Computed properties of SiPCl (Ima2)

SiPCl was derived from SiPI (Ima2; itself made from SiS2 by substitution) by replacing I by Cl.

Structure relaxed by PBE+D3(BJ) in the program VASP. Also run on that structure: G0W0@PBE (VASP). Relaxed separately: the machine-learned potential PET-MAD-S 1.6+D3(BJ).

Computing times, on virtual CPUs of a shared server
Method | k-points | One run
PBE+D3(BJ) (VASP) | 6×6×6 | not given
r2SCAN+D3(BJ) (GPAW) | 6×6×6 | 2.6 min on 4 CPUs
HSE06 (PySCF) | 4×4×4 | not given
G0W0@PBE (VASP) | 3×3×3 | not given
PET-MAD-S 1.6+D3(BJ) | n/a | under 1 s on 1 CPU
One run is the wall time to compute the 6-atom cell from scratch, at fixed geometry with those k-points, plus any analysis of its bands, orbitals and charges, which differs between methods.

The G0W0@PBE k-mesh misses a band edge, which was reached by a step of 0.28 eV along the PBE+D3(BJ) bands. The formation energy's elemental references include orthorhombic P.

The crystal is orthorhombic (Ima2). Its primitive cell in POSCAR format:
SiPCl
1.0
-2.8066 2.4777 5.3506
2.8066 -2.4777 5.3506
2.8066 2.4777 -5.3506
Si P Cl
2 2 2
Direct
0.2663 0.7663 0.5
0.2663 0.2663 0
0.6162 0.1107 0.0054
0.1053 0.6107 0.9946
0.9174 0.873 0.5443
0.3287 0.373 0.4557

Si has 2 Cl at 2.31 and 2 P at 2.14 Å.

Property | Method and value
Band gap (eV) | PBE+D3(BJ) gives 1.40, G0W0@PBE gives 2.71
Formation energy (eV/atom) | PBE+D3(BJ) gives −0.160, PET-MAD-S 1.6+D3(BJ) gives −0.250
Volume per atom (Å³) | PBE+D3(BJ) gives 24.81, PET-MAD-S 1.6+D3(BJ) gives 25.74
Mean static permittivity | PBE+D3(BJ) gives 25.4
Bulk modulus (GPa) | PET-MAD-S 1.6+D3(BJ) gives 15
Harmonic-mean electron mass (m_e) | PBE+D3(BJ) gives 0.702

In PBE+D3(BJ) the gap is indirect; the valence edge is mainly P p.

At 0 K, PBE+D3(BJ) finds almost no stiffness against one strain.